Computed properties of TiWCoAl (Pmmm)

This crystal was derived from TiMoCoAl (Pmmm; itself made from TiCo3 by substitution) by replacing Mo by W.

The geometry is from PBE (VASP, 450 eV cutoff) under symmetry constraints. Values from the machine-learned potential PET-OMat-S follow a separate relaxation.

Computing times, on virtual CPUs of a shared server
Method | k-points | One run
PBE (VASP) | 8×11×9 | 78 s on 2 CPUs
r2SCAN (VASP) | 8×11×9 | 7.3 min on 2 CPUs
PET-OMat-S | n/a | under 1 s on 1 CPU
One run is the wall time to compute the 4-atom cell from scratch, at fixed geometry with those k-points, plus any analysis of its bands, orbitals and charges, which differs between methods.

A machine-learned potential finds that this structure, once disturbed, distorts and gains at least 23 meV per atom. The density of states is a broadened average over interpolated bands, and can be 20% or more from the value at the Fermi level itself. The properties listed below are for a state with no moment on Co. The Fermi velocity is from interpolated bands, which at times puts it 10 to 20% too low.

The crystal is orthorhombic (Pmmm). Its primitive cell in POSCAR format:
TiWCoAl
1.0
-4.23 0 0
0 -3.2731 0
0 0 4.1002
Al Ti Co W
1 1 1 1
Direct
0.5 0 0.5
0 0 0
0.5 0.5 0
0 0.5 0.5

Property | Method and value
Formation energy (eV/atom) | PBE gives −0.144, PET-OMat-S gives −0.156
Volume per atom (Å³) | PBE gives 14.19, PET-OMat-S gives 14.21
Bulk modulus (GPa) | PET-OMat-S gives 171
Density of states at E_F (states/eV per atom) | PBE gives 1.07
Mean Fermi velocity (10⁵ m/s) | PBE gives 3.1

It has no band gap in PBE, and the states at the Fermi level are mainly Co d and W d. The force field EAM has no result, as it relaxes the crystal to another structure.

At 0 K, PET-OMat-S finds it unstable, with imaginary vibration in a supercell of 64 atoms (down to 57i cm⁻¹).